Relaxed structures: AgInCr2O8

Biaxial strain was applied to AgInCr2O8 in the (001) plane. Positive strain is tensile. The atoms and the rest of the lattice relaxed, so that the only stress is the imposed one.

AgInCr2O8 (I-4), -0.8% biaxial strain in the (001) plane, relaxed in PBE (VASP) (doubtful):
{"group": "I-4", "cell": {"a": 4.92, "c": 11.779}, "sites": [["Ag", "2a", 0, 0, 0], ["Cr", "2b", 0, 0, 0.5], ["Cr", "2d", 0, 0.5, 0.75], ["In", "2c", 0, 0.5, 0.25], ["O", "8g", 0.1334, 0.2452, 0.4188], ["O", "8g", 0.1517, 0.7521, 0.8217]]}

AgInCr2O8 (I-4), +0.8% biaxial strain in the (001) plane, relaxed in PBE (VASP) (doubtful):
{"group": "I-4", "cell": {"a": 4.999, "c": 11.498}, "sites": [["Ag", "2a", 0, 0, 0], ["Cr", "2b", 0, 0, 0.5], ["Cr", "2d", 0, 0.5, 0.75], ["In", "2c", 0, 0.5, 0.25], ["O", "8g", 0.1278, 0.2448, 0.4175], ["O", "8g", 0.1481, 0.7492, 0.8235]]}

AgInCr2O8 (I-4), +1.6% biaxial strain in the (001) plane, relaxed in PBE (VASP) (doubtful):
{"group": "I-4", "cell": {"a": 5.039, "c": 11.369}, "sites": [["Ag", "2a", 0, 0, 0], ["Cr", "2b", 0, 0, 0.5], ["Cr", "2d", 0, 0.5, 0.75], ["In", "2c", 0, 0.5, 0.25], ["O", "8g", 0.1247, 0.2445, 0.4168], ["O", "8g", 0.146, 0.7477, 0.8245]]}

AgInCr2O8 (I-4), +1.6% biaxial strain in the (001) plane, other dimensions held, relaxed in PBE (VASP) (doubtful):
{"group": "I-4", "cell": {"a": 5.039, "c": 11.635}, "sites": [["Ag", "2a", 0, 0, 0], ["Cr", "2b", 0, 0, 0.5], ["Cr", "2d", 0, 0.5, 0.75], ["In", "2c", 0, 0.5, 0.25], ["O", "8g", 0.1256, 0.2436, 0.4182], ["O", "8g", 0.1483, 0.7475, 0.8224]]}
